Relaxed structures: MgZn4O5

The amount of Al in MgZn4O5 was varied, by putting it in place of one Zn atom (site 1 of 4) in cells of 40 and 10 atoms. In each cell the atoms and the lattice relaxed.

Al substituting for Zn (site 1 of 4) in MgZn4O5 (R3m), 6.25% Al, relaxed in PBE (VASP):
{"group": "R3m", "cell": {"a": 6.54, "c": 39.919}, "sites": [["Al", "3a", 0, 0, 0], ["Mg", "3a", 0, 0, 0.2004], ["Mg", "9b", 0.167, 0.3341, 0.5324], ["O", "3a", 0, 0, 0.0452], ["O", "3a", 0, 0, 0.2513], ["O", "3a", 0, 0, 0.4509], ["O", "3a", 0, 0, 0.6492], ["O", "3a", 0, 0, 0.8501], ["O", "9b", 0.0015, 0.5007, 0.0499], ["O", "9b", 0.0017, 0.5008, 0.8511], ["O", "9b", 0.0291, 0.5145, 0.6515], ["O", "9b", 0.1672, 0.3344, 0.5825], ["O", "9b", 0.1678, 0.3356, 0.783], ["Zn", "3a", 0, 0, 0.401], ["Zn", "3a", 0, 0, 0.5989], ["Zn", "3a", 0, 0, 0.7998], ["Zn", "9b", 0.0009, 0.5005, 0.3999], ["Zn", "9b", 0.001, 0.5005, 0.8008], ["Zn", "9b", 0.0038, 0.5019, 0.5997], ["Zn", "9b", 0.1684, 0.3369, 0.3336]]}

Al substituting for Zn (site 1 of 4) in MgZn4O5 (R3m), 25% Al, relaxed in PBE (VASP):
10
Lattice="1.6097 2.788 0 -1.6097 2.788 0 0 -1.8587 14.1688" pbc="T T T"
Al 0 0 0.282
O 0 0 2.095
Zn 0 1.859 2.947
O 0 1.859 4.89
Zn 0 3.717 5.659
O 0 3.717 7.64
Mg 0 0 8.306
O 0 0 10.299
Zn 0 1.859 11.054
O 0 1.859 14.129
